Relaxed structures: SnGeS3Se

Biaxial strain was applied to SnGeS3Se in the (001) plane. Positive strain is tensile. Indices refer to the conventional cell of the ordered crystal (Ima2). The atoms and the rest of the lattice relaxed, so that the only stress is the imposed one.

SnGeS3Se (Ima2), relaxed in PBE (CP2K):
{"group": "Ima2", "cell": {"a": 7.674, "b": 10.354, "c": 7.105}, "sites": [["Ge", "4b", 0.25, 0.7499, 0.9997], ["S", "4b", 0.25, 0.5127, 0.0065], ["S", "8c", 0.0262, 0.748, 0.2526], ["Se", "4b", 0.25, 0.0007, 0.9846], ["Sn", "4a", 0, 0, 0.2541]]}

SnGeS3Se (Ima2), -1.5% biaxial strain in the (001) plane, relaxed in r2SCAN (VASP):
{"group": "Ima2", "cell": {"a": 7.428, "b": 10.055, "c": 7.103}, "sites": [["Ge", "4b", 0.25, 0.2496, 0.4992], ["S", "4b", 0.25, 0.0102, 0.0048], ["S", "8c", 0.0226, 0.247, 0.2521], ["Se", "4b", 0.25, 0.5029, 0.9867], ["Sn", "4a", 0, 0, 0.7551]]}

SnGeS3Se (Ima2), -1.5% biaxial strain in the (001) plane, relaxed in PBEsol (Quantum ESPRESSO):
{"group": "Ima2", "cell": {"a": 7.392, "b": 9.968, "c": 7.023}, "sites": [["Ge", "4b", 0.25, 0.749, 0.4999], ["S", "4b", 0.25, 0.5092, 0.0082], ["S", "8c", 0.021, 0.7448, 0.2522], ["Se", "4b", 0.25, 0.0056, 0.9825], ["Sn", "4a", 0, 0, 0.2551]]}

SnGeS3Se (Ima2), -1.5% biaxial strain in the (001) plane, relaxed in PBE (CP2K):
{"group": "Ima2", "cell": {"a": 7.559, "b": 10.199, "c": 7.158}, "sites": [["Ge", "4b", 0.25, 0.7498, 0.4995], ["S", "4b", 0.25, 0.5109, 0.0064], ["S", "8c", 0.0236, 0.7463, 0.2525], ["Se", "4b", 0.25, 0.0027, 0.9849], ["Sn", "4a", 0, 0, 0.2543]]}

SnGeS3Se (Ima2), +1.5% biaxial strain in the (001) plane, relaxed in r2SCAN (VASP):
{"group": "Ima2", "cell": {"a": 7.654, "b": 10.362, "c": 7.006}, "sites": [["Ge", "4b", 0.25, 0.7498, 0.9995], ["S", "4b", 0.25, 0.5136, 0.0045], ["S", "8c", 0.0278, 0.7497, 0.7524], ["Se", "4b", 0.25, 0.5008, 0.4865], ["Sn", "4a", 0, 0, 0.2547]]}

SnGeS3Se (Ima2), +1.5% biaxial strain in the (001) plane, relaxed in PBEsol (Quantum ESPRESSO):
{"group": "Ima2", "cell": {"a": 7.617, "b": 10.272, "c": 6.92}, "sites": [["Ge", "4b", 0.25, 0.7496, 0.5001], ["S", "4b", 0.25, 0.5129, 0.0082], ["S", "8c", 0.0261, 0.7484, 0.2524], ["Se", "4b", 0.25, 0.0011, 0.9821], ["Sn", "4a", 0, 0, 0.2547]]}

SnGeS3Se (Ima2), +1.5% biaxial strain in the (001) plane, relaxed in PBE (CP2K):
{"group": "Ima2", "cell": {"a": 7.789, "b": 10.51, "c": 7.058}, "sites": [["Ge", "4b", 0.25, 0.2496, 0.9998], ["S", "4b", 0.25, 0.0146, 0.0067], ["S", "8c", 0.0289, 0.2495, 0.2527], ["Se", "4b", 0.25, 0.0012, 0.4845], ["Sn", "4a", 0, 0, 0.7538]]}

SnGeS3Se (Ima2), +3% biaxial strain in the (001) plane, relaxed in r2SCAN (VASP):
{"group": "Ima2", "cell": {"a": 7.767, "b": 10.515, "c": 6.968}, "sites": [["Ge", "4b", 0.25, 0.7495, 0.5004], ["S", "4b", 0.25, 0.5153, 0.4957], ["S", "8c", 0.0306, 0.7483, 0.7475], ["Se", "4b", 0.25, 0.5025, 0.0134], ["Sn", "4a", 0, 0, 0.2455]]}

SnGeS3Se (Ima2), +3% biaxial strain in the (001) plane, relaxed in PBEsol (Quantum ESPRESSO):
{"group": "Ima2", "cell": {"a": 7.729, "b": 10.424, "c": 6.881}, "sites": [["Ge", "4b", 0.25, 0.7499, 0.9998], ["S", "4b", 0.25, 0.5149, 0.4919], ["S", "8c", 0.0288, 0.75, 0.2475], ["Se", "4b", 0.25, 0.501, 0.0178], ["Sn", "4a", 0, 0, 0.2454]]}

SnGeS3Se (Ima2), +3% biaxial strain in the (001) plane, relaxed in PBE (CP2K):
{"group": "Ima2", "cell": {"a": 7.904, "b": 10.665, "c": 7.011}, "sites": [["Ge", "4b", 0.25, 0.2492, 0.5001], ["S", "4b", 0.25, 0.0164, 0.493], ["S", "8c", 0.0316, 0.2492, 0.7473], ["Se", "4b", 0.25, 0.0029, 0.0158], ["Sn", "4a", 0, 0, 0.7464]]}

SnGeS3Se (Ima2), +3% biaxial strain in the (001) plane, other dimensions held, relaxed in r2SCAN (VASP):
{"group": "Ima2", "cell": {"a": 7.767, "b": 10.515, "c": 7.049}, "sites": [["Ge", "4b", 0.25, 0.2493, 0.5006], ["S", "4b", 0.25, 0.0154, 0.4974], ["S", "8c", 0.0309, 0.2481, 0.7473], ["Se", "4b", 0.25, 0.003, 0.0117], ["Sn", "4a", 0, 0, 0.7456]]}

SnGeS3Se (Ima2), +3% biaxial strain in the (001) plane, other dimensions held, relaxed in PBEsol (Quantum ESPRESSO):
{"group": "Ima2", "cell": {"a": 7.729, "b": 10.424, "c": 6.964}, "sites": [["Ge", "4b", 0.25, 0.7497, 0.4999], ["S", "4b", 0.25, 0.5148, 0.4939], ["S", "8c", 0.0292, 0.7499, 0.7473], ["Se", "4b", 0.25, 0.5016, 0.0159], ["Sn", "4a", 0, 0, 0.2457]]}

SnGeS3Se (Ima2), +3% biaxial strain in the (001) plane, other dimensions held, relaxed in PBE (CP2K):
{"group": "Ima2", "cell": {"a": 7.904, "b": 10.665, "c": 7.105}, "sites": [["Ge", "4b", 0.25, 0.749, 0.5005], ["S", "4b", 0.25, 0.5165, 0.4951], ["S", "8c", 0.032, 0.749, 0.7472], ["Se", "4b", 0.25, 0.5035, 0.0136], ["Sn", "4a", 0, 0, 0.2465]]}
